Relaxed structures: Pt3Au2

Biaxial strain was applied to Pt3Au2 in the (11-20) plane. Positive strain is tensile. The atoms and the rest of the lattice relaxed, so that the only stress is the imposed one.

Pt3Au2 (P-3m1), relaxed in mBEEF (VASP):
{"group": "P-3m1", "cell": {"a": 2.751, "c": 11.83}, "sites": [["Au", "2d", "1/3", "2/3", 0.7994], ["Pt", "1a", 0, 0, 0], ["Pt", "2d", "1/3", "2/3", 0.4021]]}

Pt3Au2 (P-3m1), +1% biaxial strain in the (11-20) plane, relaxed in r2SCAN (our DFT code):
{"group": "C2/m", "cell": {"a": 4.888, "b": 2.767, "c": 12.054, "beta": 90.0}, "sites": [["Au", "4i", 0.1688, 0.5, 0.2007], ["Pt", "2a", 0, 0, 0], ["Pt", "4i", 0.1575, 0.5, 0.5981]]}

Pt3Au2 (P-3m1), +1% biaxial strain in the (11-20) plane, relaxed in PBEsol (our DFT code):
{"group": "C2/m", "cell": {"a": 4.865, "b": 2.754, "c": 11.905, "beta": 90.0}, "sites": [["Au", "4i", 0.1685, 0.5, 0.2004], ["Pt", "2a", 0, 0, 0], ["Pt", "4i", 0.1611, 0.5, 0.5982]]}

Pt3Au2 (P-3m1), +1% biaxial strain in the (11-20) plane, relaxed in mBEEF (VASP):
{"group": "C2/m", "cell": {"a": 4.812, "b": 2.725, "c": 11.947, "beta": 90.0}, "sites": [["Au", "4i", 0.1689, 0.5, 0.2008], ["Pt", "2a", 0, 0, 0], ["Pt", "4i", 0.1542, 0.5, 0.5977]]}

Pt3Au2 (P-3m1), +1% biaxial strain in the (11-20) plane, relaxed in HSE06 (our DFT code):
{"group": "C2/m", "cell": {"a": 4.865, "b": 2.756, "c": 12.104, "beta": 90.0}, "sites": [["Au", "4i", 0.1701, 0.5, 0.2004], ["Pt", "2a", 0, 0, 0], ["Pt", "4i", 0.1555, 0.5, 0.5986]]}

Pt3Au2 (P-3m1), +2% biaxial strain in the (11-20) plane, relaxed in r2SCAN (our DFT code):
{"group": "C2/m", "cell": {"a": 4.937, "b": 2.744, "c": 12.173, "beta": 90.0}, "sites": [["Au", "4i", 0.1699, 0.5, 0.2009], ["Pt", "2a", 0, 0, 0], ["Pt", "4i", 0.1514, 0.5, 0.5978]]}

Pt3Au2 (P-3m1), +2% biaxial strain in the (11-20) plane, relaxed in PBEsol (our DFT code):
{"group": "C2/m", "cell": {"a": 4.913, "b": 2.732, "c": 12.023, "beta": 90.0}, "sites": [["Au", "4i", 0.1695, 0.5, 0.2006], ["Pt", "2a", 0, 0, 0], ["Pt", "4i", 0.1564, 0.5, 0.598]]}

Pt3Au2 (P-3m1), +2% biaxial strain in the (11-20) plane, relaxed in mBEEF (VASP):
{"group": "C2/m", "cell": {"a": 4.86, "b": 2.704, "c": 12.065, "beta": 90.0}, "sites": [["Au", "4i", 0.1688, 0.5, 0.2011], ["Pt", "2a", 0, 0, 0], ["Pt", "4i", 0.1478, 0.5, 0.5974]]}

Pt3Au2 (P-3m1), +2% biaxial strain in the (11-20) plane, relaxed in HSE06 (our DFT code):
{"group": "C2/m", "cell": {"a": 4.913, "b": 2.736, "c": 12.223, "beta": 90.0}, "sites": [["Au", "4i", 0.1714, 0.5, 0.2005], ["Pt", "2a", 0, 0, 0], ["Pt", "4i", 0.1495, 0.5, 0.5983]]}

Pt3Au2 (P-3m1), +3% biaxial strain in the (11-20) plane, relaxed in r2SCAN (our DFT code):
{"group": "C2/m", "cell": {"a": 4.985, "b": 2.725, "c": 12.293, "beta": 90.0}, "sites": [["Au", "4i", 0.1698, 0.5, 0.2012], ["Pt", "2a", 0, 0, 0], ["Pt", "4i", 0.1466, 0.5, 0.5975]]}

Pt3Au2 (P-3m1), +3% biaxial strain in the (11-20) plane, relaxed in PBEsol (our DFT code):
{"group": "C2/m", "cell": {"a": 4.961, "b": 2.713, "c": 12.141, "beta": 90.0}, "sites": [["Au", "4i", 0.1698, 0.5, 0.2009], ["Pt", "2a", 0, 0, 0], ["Pt", "4i", 0.153, 0.5, 0.5977]]}

Pt3Au2 (P-3m1), +3% biaxial strain in the (11-20) plane, relaxed in mBEEF (VASP):
{"group": "C2/m", "cell": {"a": 4.907, "b": 2.687, "c": 12.184, "beta": 90.0}, "sites": [["Au", "4i", 0.1671, 0.5, 0.2014], ["Pt", "2a", 0, 0, 0], ["Pt", "4i", 0.1434, 0.5, 0.5969]]}

Pt3Au2 (P-3m1), +3% biaxial strain in the (11-20) plane, relaxed in HSE06 (our DFT code):
{"group": "C2/m", "cell": {"a": 4.961, "b": 2.719, "c": 12.343, "beta": 90.0}, "sites": [["Au", "4i", 0.1716, 0.5, 0.2009], ["Pt", "2a", 0, 0, 0], ["Pt", "4i", 0.144, 0.5, 0.5978]]}

Pt3Au2 (P-3m1), +3% biaxial strain in the (11-20) plane, other dimensions held, relaxed in r2SCAN (our DFT code):
{"group": "C2/m", "cell": {"a": 4.985, "b": 2.794, "c": 12.293, "beta": 90.0}, "sites": [["Au", "4i", 0.1693, 0.5, 0.2011], ["Pt", "2a", 0, 0, 0], ["Pt", "4i", 0.1495, 0.5, 0.5973]]}

Pt3Au2 (P-3m1), +3% biaxial strain in the (11-20) plane, other dimensions held, relaxed in PBEsol (our DFT code):
{"group": "C2/m", "cell": {"a": 4.961, "b": 2.781, "c": 12.141, "beta": 90.0}, "sites": [["Au", "4i", 0.1687, 0.5, 0.2008], ["Pt", "2a", 0, 0, 0], ["Pt", "4i", 0.158, 0.5, 0.5975]]}

Pt3Au2 (P-3m1), +3% biaxial strain in the (11-20) plane, other dimensions held, relaxed in mBEEF (VASP):
{"group": "C2/m", "cell": {"a": 4.907, "b": 2.751, "c": 12.184, "beta": 90.0}, "sites": [["Au", "4i", 0.1676, 0.5, 0.2013], ["Pt", "2a", 0, 0, 0], ["Pt", "4i", 0.1448, 0.5, 0.5969]]}

Pt3Au2 (P-3m1), +3% biaxial strain in the (11-20) plane, other dimensions held, relaxed in HSE06 (our DFT code):
{"group": "C2/m", "cell": {"a": 4.961, "b": 2.781, "c": 12.343, "beta": 90.0}, "sites": [["Au", "4i", 0.171, 0.5, 0.2007], ["Pt", "2a", 0, 0, 0], ["Pt", "4i", 0.1492, 0.5, 0.5979]]}
